Relaxed structures: Fe

Films of Fe with (001) faces were cut to different thicknesses. Each has the bulk's composition, and bare surfaces. The in-plane lattice was held at the bulk's, and all atoms relaxed.

The (001) surface of Fe (Fm-3m), 13.6 Å film, relaxed in PBEsol (VASP) (doubtful):
8
Lattice="2.4058 0 0 0 2.4058 0 0 0 24.9108" pbc="T T F"
Fe 1.203 1.203 6.581
Fe 0 0 8.163
Fe 1.203 1.203 9.937
Fe 0 0 11.579
Fe 1.203 1.203 13.332
Fe 0 0 14.973
Fe 1.203 1.203 16.747
Fe 0 0 18.33

The (001) surface of Fe (Fm-3m), 18.7 Å film, relaxed in PBEsol (VASP) (doubtful):
11
Lattice="2.4058 0 0 0 2.4058 0 0 0 30.0154" pbc="T T F"
Fe 1.203 1.203 6.579
Fe 0 0 8.165
Fe 1.203 1.203 9.929
Fe 0 0 11.588
Fe 1.203 1.203 13.312
Fe 0 0 15.008
Fe 1.203 1.203 16.703
Fe 0 0 18.427
Fe 1.203 1.203 20.086
Fe 0 0 21.851
Fe 1.203 1.203 23.436
